Relaxed structures: CdZn5Te6

In CdZn5Te6, a fraction x of the Zn atoms was replaced by Mg. Every composition used one cell of 12 atoms with 5 of these sites, and the atoms and the lattice relaxed.

CdMgZn4Te6 (Cm), relaxed in PBEsol (VASP):
{"group": "Cm", "cell": {"a": 22.76, "b": 4.363, "c": 7.212, "beta": 90.03}, "sites": [["Cd", "2a", 0.2193, 0, 0.9947], ["Mg", "2a", 0.3917, 0.5, 0.9969], ["Te", "2a", 0.0559, 0.5, 0.6313], ["Te", "2a", 0.1054, 0, 0.1327], ["Te", "2a", 0.221, 0, 0.6074], ["Te", "2a", 0.2795, 0.5, 0.1361], ["Te", "2a", 0.389, 0.5, 0.6119], ["Te", "2a", 0.4495, 0, 0.137], ["Zn", "2a", 0.0557, 0.5, 0], ["Zn", "2a", 0.1091, 0, 0.5006], ["Zn", "2a", 0.2776, 0.5, 0.4989], ["Zn", "2a", 0.4462, 0, 0.5025]]}

CdMg3Zn2Te6 (Cm), relaxed in r2SCAN (VASP):
{"group": "Cm", "cell": {"a": 23.461, "b": 4.478, "c": 7.358, "beta": 90.03}, "sites": [["Cd", "2a", 0.2191, 0, 0.997], ["Mg", "2a", 0.1072, 0, 0.5006], ["Mg", "2a", 0.2806, 0.5, 0.4995], ["Mg", "2a", 0.3931, 0.5, 0.9988], ["Te", "2a", 0.0514, 0.5, 0.6388], ["Te", "2a", 0.1046, 0, 0.119], ["Te", "2a", 0.2206, 0, 0.6128], ["Te", "2a", 0.2809, 0.5, 0.122], ["Te", "2a", 0.3942, 0.5, 0.6178], ["Te", "2a", 0.4485, 0, 0.1389], ["Zn", "2a", 0.053, 0.5, 0.0021], ["Zn", "2a", 0.4467, 0, 0.5026]]}

CdMg3Zn2Te6 (Cm), relaxed in PBEsol (VASP):
{"group": "Cm", "cell": {"a": 23.348, "b": 4.451, "c": 7.314, "beta": 90.02}, "sites": [["Cd", "2a", 0.2191, 0, 0.9974], ["Mg", "2a", 0.1069, 0, 0.5], ["Mg", "2a", 0.2807, 0.5, 0.5005], ["Mg", "2a", 0.3932, 0.5, 0.9991], ["Te", "2a", 0.0507, 0.5, 0.6396], ["Te", "2a", 0.1049, 0, 0.1171], ["Te", "2a", 0.2203, 0, 0.6145], ["Te", "2a", 0.2804, 0.5, 0.1213], ["Te", "2a", 0.3946, 0.5, 0.6166], ["Te", "2a", 0.4492, 0, 0.1399], ["Zn", "2a", 0.0535, 0.5, 0.0018], ["Zn", "2a", 0.4465, 0, 0.5023]]}

CdMg4ZnTe6 (Cm), relaxed in PBEsol (VASP):
{"group": "Cm", "cell": {"a": 23.525, "b": 4.507, "c": 7.382, "beta": 90.04}, "sites": [["Cd", "2a", 0.2223, 0, 0.0035], ["Mg", "2a", 0.0536, 0.5, 0.9987], ["Mg", "2a", 0.1082, 0, 0.4991], ["Mg", "2a", 0.2807, 0.5, 0.4977], ["Mg", "2a", 0.3911, 0.5, 0.0008], ["Te", "2a", 0.0499, 0.5, 0.377], ["Te", "2a", 0.1101, 0, 0.8761], ["Te", "2a", 0.2214, 0, 0.3835], ["Te", "2a", 0.2801, 0.5, 0.8752], ["Te", "2a", 0.3943, 0.5, 0.3813], ["Te", "2a", 0.4439, 0, 0.8581], ["Zn", "2a", 0.4443, 0, 0.4991]]}

CdMg5Te6 (Cm), relaxed in r2SCAN (VASP):
{"group": "Cm", "cell": {"a": 23.791, "b": 4.585, "c": 7.478, "beta": 90.01}, "sites": [["Cd", "2a", 0.2219, 0, 0.9989], ["Mg", "2a", 0.0552, 0.5, 0.9998], ["Mg", "2a", 0.1105, 0, 0.501], ["Mg", "2a", 0.2783, 0.5, 0.5021], ["Mg", "2a", 0.3897, 0.5, 0.9997], ["Mg", "2a", 0.4445, 0, 0.5005], ["Te", "2a", 0.0555, 0.5, 0.6251], ["Te", "2a", 0.1093, 0, 0.1262], ["Te", "2a", 0.222, 0, 0.6185], ["Te", "2a", 0.2794, 0.5, 0.1277], ["Te", "2a", 0.3893, 0.5, 0.6251], ["Te", "2a", 0.4444, 0, 0.1253]]}

CdMg5Te6 (Cm), relaxed in PBEsol (VASP):
{"group": "Cm", "cell": {"a": 23.698, "b": 4.57, "c": 7.436, "beta": 90.01}, "sites": [["Cd", "2a", 0.222, 0, 0.9991], ["Mg", "2a", 0.0555, 0.5, 0.0002], ["Mg", "2a", 0.1107, 0, 0.5012], ["Mg", "2a", 0.2781, 0.5, 0.5022], ["Mg", "2a", 0.3893, 0.5, 0.0002], ["Mg", "2a", 0.4444, 0, 0.5007], ["Te", "2a", 0.0555, 0.5, 0.6246], ["Te", "2a", 0.1101, 0, 0.1255], ["Te", "2a", 0.2221, 0, 0.6204], ["Te", "2a", 0.2787, 0.5, 0.1265], ["Te", "2a", 0.3892, 0.5, 0.6246], ["Te", "2a", 0.4444, 0, 0.1248]]}
